Relaxed structures: GeSi5N8

One point defect at a time was put into GeSi5N8: N vacancy (next to 1 Ge and 2 Si); Si vacancy (site 2 of 2); Ge-on-Si antisite (site 2 of 2). The perfect cell has 28 atoms. Its lattice was held, and the atoms relaxed.

A neutral Ge-on-Si antisite (site 2 of 2) in GeSi5N8 (I-4), 28-atom cell, relaxed in PBEsol (Quantum ESPRESSO):
{"group": "P-4", "cell": {"a": 6.501, "c": 6.549}, "sites": [["Ge", "1b", 0, 0, 0.5], ["Ge", "2g", 0, 0.5, 0.2531], ["N", "4h", 0.0329, 0.7288, 0.0923], ["N", "4h", 0.033, 0.7678, 0.6606], ["N", "4h", 0.23, 0.4648, 0.4115], ["N", "4h", 0.281, 0.4661, 0.8489], ["Si", "1c", 0.5, 0.5, 0], ["Si", "4h", 0.1217, 0.2513, 0.8772], ["Si", "4h", 0.2514, 0.6159, 0.629]]}
